Monoclinic Cu4TiGeS6 from first principles

Cu4TiGeS6 was built from Cu2GeSe3 (Imm2) by replacing 50% of the Ge by Ti in an ordered pattern, then replacing Se by S.

How was it computed?
The geometry is from r2SCAN (VASP, 500 eV cutoff) under symmetry constraints. Single-point runs followed with the hybrid HSE06 (VASP). Values from PBEsol (VASP) follow a separate relaxation.

Computing times, on virtual CPUs of a shared Intel Xeon server
Method | k-points | One run
r2SCAN (VASP) | 5×5×4 | not given
r2SCAN (GPAW) | 5×5×4 | 14 min on 8 CPUs
PBEsol (VASP) | 5×5×4 | not given
HSE06 (VASP) | 3×3×2 | not given
One run is the wall time to compute the 12-atom cell from scratch, at fixed geometry with those k-points, plus any analysis of its bands, orbitals and charges, which differs between methods.

The formation energy's elemental references include the S8 molecule.

Where are the atoms?
The crystal is monoclinic (Cm). Its primitive cell in extended XYZ format, in Å:
12
Lattice="1.9079 5.521 2.6275 -1.9079 5.521 -2.6275 -3.7995 0 5.2435" pbc="T T T"
Cu -1.916 1.849 2.618
Cu -3.778 7.385 5.231
Cu -3.778 3.657 5.231
Cu -1.916 9.193 2.618
Ti -1.89 5.521 7.841
Ge -1.901 5.521 2.447
S -3.702 5.521 3.868
S -0.096 5.521 3.865
S -3.802 9.229 3.893
S -1.906 3.672 1.231
S -3.802 1.814 3.893
S -1.906 7.37 1.231

Ti has 4 S at 2.24 to 2.38 Å; Cu has 4 S at 2.28 to 2.31 Å; Ge has 4 S at 2.21 to 2.30 Å.

What does the calculation predict?
Property | r2SCAN | HSE06 | PBEsol
Band gap (eV) | 0.30 | 1.07 | 0.17
Formation energy (eV/atom) | −0.663 | n/a | −0.564
Volume per atom (Å³) | 18.39 | n/a | 17.98
Harmonic-mean electron mass (m_e) | 0.651 | n/a | n/a
Harmonic-mean hole mass (m_e) | 0.90 | n/a | n/a

In r2SCAN the gap is direct in this ordered cell; the valence edge is mainly Cu d and S p.

What is known of its stability?
At 0 K, the machine-learned potential PET-MAD-S 1.6 finds no imaginary vibration at the zone centre.